NiPdGaAl (F-43m)

NiPdGaAl was built from NiCuGaAl (F-43m) by replacing Cu by Pd.

How was it computed?
The geometry is from r2SCAN (our DFT code, 500 eV cutoff) under symmetry constraints. Values from PBEsol (our DFT code) follow a separate relaxation.

Computing times, on virtual CPUs of a shared AMD EPYC server
Method | k-points | One run
r2SCAN (our DFT code) | 12×12×12 | 38 s on 1 CPU
PBEsol (our DFT code) | 12×12×12 | 26 s on 1 CPU
r2SCAN+rVV10 (our DFT code) | 12×12×12 | 20 s on 1 CPU
HSE06 (our DFT code) | 10×10×10 | 32 s on 6 CPUs
HSE12s (our DFT code) | 10×10×10 | 38 s on 6 CPUs
RPA@r2SCAN (VASP) | n/a | not given
One run is the wall time to compute the 4-atom cell from scratch, at fixed geometry with those k-points, plus any analysis of its bands, orbitals and charges, which differs between methods. The RPA's time for a cell covers about twenty starts of its program, on the primitive cell and several k-meshes, which count as one run.

The properties listed below are for a state with no moment on Ni. The plasma energy is the unscreened one, from the bands' slopes on the Fermi surface, which was sampled on a fine grid of its own, and not on the k-mesh. It is not the plasmon's energy, which is shifted by transitions between bands. Among metals that have been measured, Drude fits to optical data mostly come within 10% of such values for simple and noble metals. They are up to about 40% lower for transition metals and their compounds, and lower still for strongly correlated ones. The resistivity is only the part that phonons cause in a perfect, ordered crystal, by the Boltzmann equation with harmonic phonons and no thermal expansion. In tests, half of 74 compounds measured 1.1 to 2 times r2SCAN's value, or 1.2 to 2.1 times PBEsol's, in part from their defects. A quarter measured more, carbides often several times as much, and a few about a third less than was computed.

Where are the atoms?
The crystal is cubic (F-43m). Its primitive cell in extended XYZ format, in Å:
4
Lattice="0 2.9732 2.9732 2.9732 0 2.9732 2.9732 2.9732 0" pbc="T T T"
Al 1.487 1.487 1.487
Ni 0 0 0
Pd 2.973 2.973 2.973
Ga 4.46 4.46 4.46

What does the calculation predict?
Property | Method and value
Formation energy (eV/atom) | r2SCAN gives −0.578, PBEsol gives −0.606
Volume per atom (Å³) | r2SCAN gives 13.14, PBEsol gives 13.05
Resistivity from phonons at 300 K (mean over directions), in μΩ cm | r2SCAN gives 11.1, PBEsol gives 11.7
Drude plasma energy (mean over directions), in eV | r2SCAN gives 7.67, PBEsol gives 7.53

It has no band gap in r2SCAN. It has none in HSE06 or HSE12s either.

What is known of its stability?
At 0 K, r2SCAN finds no imaginary vibration in a supercell of 256 atoms. The RPA's numerical error is about 5 meV per atom in a crystal with a clear gap and 15 in one without, or at times three times that, so it doesn't resolve smaller differences. Its formation energies count from magnetic elements whose own energies can be 0.1 to 0.2 eV per atom off. In RPA@r2SCAN (VASP), at the r2SCAN geometry, this crystal's formation energy from the elements is −0.594 eV/atom.